Relaxed structures: Cu2CdO4

Biaxial strain was applied to Cu2CdO4 in the (001) plane. Positive strain is tensile. Indices refer to the conventional cell of the ordered crystal (I41/a). The atoms and the rest of the lattice relaxed, so that the only stress is the imposed one.

Cu2CdO4 (I41/a), relaxed in HSE06 (VASP):
{"group": "I4_1/a", "origin": 2, "cell": {"a": 5.698, "c": 9.296}, "sites": [["Cd", "4a", 0, 0.25, 0.125], ["Cu", "8d", 0, 0, 0.5], ["O", "16f", 0.1389, 0.0249, 0.3237]]}

Cu2CdO4 (I41/a), relaxed in PBEsol (Quantum ESPRESSO):
{"group": "I4_1/a", "origin": 2, "cell": {"a": 5.638, "c": 9.36}, "sites": [["Cd", "4a", 0, 0.25, 0.125], ["Cu", "8d", 0, 0, 0.5], ["O", "16f", 0.1435, 0.0299, 0.3251]]}

Cu2CdO4 (I41/a), -1.5% biaxial strain in the (001) plane, relaxed in HSE06 (VASP):
{"group": "I4_1/a", "origin": 2, "cell": {"a": 5.612, "c": 9.394}, "sites": [["Cd", "4a", 0, 0.25, 0.125], ["Cu", "8d", 0, 0, 0.5], ["O", "16f", 0.1408, 0.0276, 0.3257]]}

Cu2CdO4 (I41/a), -1.5% biaxial strain in the (001) plane, relaxed in PBEsol (Quantum ESPRESSO):
{"group": "I4_1/a", "origin": 2, "cell": {"a": 5.554, "c": 9.46}, "sites": [["Cd", "4a", 0, 0.25, 0.125], ["Cu", "8d", 0, 0, 0.5], ["O", "16f", 0.1438, 0.0323, 0.3265]]}

Cu2CdO4 (I41/a), -1.5% biaxial strain in the (001) plane, relaxed in r2SCAN (VASP):
{"group": "I4_1/a", "origin": 2, "cell": {"a": 5.577, "c": 9.483}, "sites": [["Cd", "4a", 0, 0.25, 0.125], ["Cu", "8d", 0, 0, 0.5], ["O", "16f", 0.1422, 0.0313, 0.3263]]}

Cu2CdO4 (I41/a), +1.5% biaxial strain in the (001) plane, relaxed in HSE06 (VASP):
{"group": "I4_1/a", "origin": 2, "cell": {"a": 5.783, "c": 9.189}, "sites": [["Cd", "4a", 0, 0.25, 0.125], ["Cu", "8d", 0, 0, 0.5], ["O", "16f", 0.1349, 0.0218, 0.3209]]}

Cu2CdO4 (I41/a), +1.5% biaxial strain in the (001) plane, relaxed in PBEsol (Quantum ESPRESSO):
{"group": "I4_1/a", "origin": 2, "cell": {"a": 5.723, "c": 9.259}, "sites": [["Cd", "4a", 0, 0.25, 0.125], ["Cu", "8d", 0, 0, 0.5], ["O", "16f", 0.1421, 0.0274, 0.3233]]}

Cu2CdO4 (I41/a), +1.5% biaxial strain in the (001) plane, relaxed in r2SCAN (VASP):
{"group": "I4_1/a", "origin": 2, "cell": {"a": 5.746, "c": 9.29}, "sites": [["Cd", "4a", 0, 0.25, 0.125], ["Cu", "8d", 0, 0, 0.5], ["O", "16f", 0.1402, 0.0263, 0.323]]}

Cu2CdO4 (I41/a), +3% biaxial strain in the (001) plane, relaxed in HSE06 (VASP):
{"group": "I4_1/a", "origin": 2, "cell": {"a": 5.869, "c": 9.073}, "sites": [["Cd", "4a", 0, 0.25, 0.125], ["Cu", "8d", 0, 0, 0.5], ["O", "16f", 0.1291, 0.018, 0.3173]]}

Cu2CdO4 (I41/a), +3% biaxial strain in the (001) plane, relaxed in PBEsol (Quantum ESPRESSO):
{"group": "I4_1/a", "origin": 2, "cell": {"a": 5.807, "c": 9.156}, "sites": [["Cd", "4a", 0, 0.25, 0.125], ["Cu", "8d", 0, 0, 0.5], ["O", "16f", 0.1392, 0.0245, 0.3209]]}

Cu2CdO4 (I41/a), +3% biaxial strain in the (001) plane, relaxed in r2SCAN (VASP):
{"group": "I4_1/a", "origin": 2, "cell": {"a": 5.831, "c": 9.187}, "sites": [["Cd", "4a", 0, 0.25, 0.125], ["Cu", "8d", 0, 0, 0.5], ["O", "16f", 0.1369, 0.0233, 0.3205]]}

Cu2CdO4 (I41/a), +3% biaxial strain in the (001) plane, other dimensions held, relaxed in HSE06 (VASP):
{"group": "I4_1/a", "origin": 2, "cell": {"a": 5.869, "c": 9.293}, "sites": [["Cd", "4a", 0, 0.25, 0.125], ["Cu", "8d", 0, 0, 0.5], ["O", "16f", 0.136, 0.0191, 0.3219]]}

Cu2CdO4 (I41/a), +3% biaxial strain in the (001) plane, other dimensions held, relaxed in PBEsol (Quantum ESPRESSO):
{"group": "I4_1/a", "origin": 2, "cell": {"a": 5.807, "c": 9.36}, "sites": [["Cd", "4a", 0, 0.25, 0.125], ["Cu", "8d", 0, 0, 0.5], ["O", "16f", 0.144, 0.0244, 0.3246]]}

Cu2CdO4 (I41/a), +3% biaxial strain in the (001) plane, other dimensions held, relaxed in r2SCAN (VASP):
{"group": "I4_1/a", "origin": 2, "cell": {"a": 5.831, "c": 9.389}, "sites": [["Cd", "4a", 0, 0.25, 0.125], ["Cu", "8d", 0, 0, 0.5], ["O", "16f", 0.1418, 0.0234, 0.3241]]}
